Computed properties of Ti4NbN5 (C2/m)

The starting structure is that of TiN (Fm-3m), with 1/5 of the Ti replaced by Nb in one ordered arrangement.

PBE: plane-wave DFT (VASP), gave the structure
PET-OMAD-S: machine-learned potential, relaxed for itself

Computing times, on virtual CPUs of a shared server
Method | k-points | One run
PBE (VASP) | 10×10×10 | 2.8 min on 8 CPUs
r2SCAN (VASP) | 10×10×10 | 4.8 min on 8 CPUs
PET-OMAD-S | n/a | under 1 s on 1 CPU
One run is the wall time to compute the 10-atom cell from scratch, at fixed geometry with those k-points, plus any analysis of its bands, orbitals and charges, which differs between methods.

The density of states is a broadened average over interpolated bands, and can be 20% or more from the value at the Fermi level itself. The k-mesh alone can make changes of about 3% in the density of states, so its trend here is hardly resolved.

{"space_group": "C2/m (No. 12)", "abc_angstrom": [10.063, 3.026, 7.436], "angles": [90, 119.61, 90], "sites": [["N", "2a", 0, 0, 0], ["N", "4i", 0.7968, 0, 0.1947], ["N", "4i", 0.6038, 0, 0.3948], ["Ti", "4i", 0.3995, 0, 0.0982], ["Ti", "4i", 0.2008, 0, 0.2987], ["Nb", "2c", 0, 0, 0.5]]}

Formation energy (eV/atom): PBE gives −1.595, PET-OMAD-S gives −1.810
Volume per atom (Å³): PBE gives 9.84, PET-OMAD-S gives 9.53
Bulk modulus (GPa): PET-OMAD-S gives 271
Density of states at E_F (states/eV per atom): PBE gives 0.44

It has no band gap in PBE, and the states at the Fermi level are mainly Ti d. The tight-binding model GFN1-xTB disagrees on the volume per atom, giving 8.56 Å³.

At 0 K, PET-OMAD-S finds it unstable, with imaginary vibration in a supercell of 40 atoms (down to 157i cm⁻¹).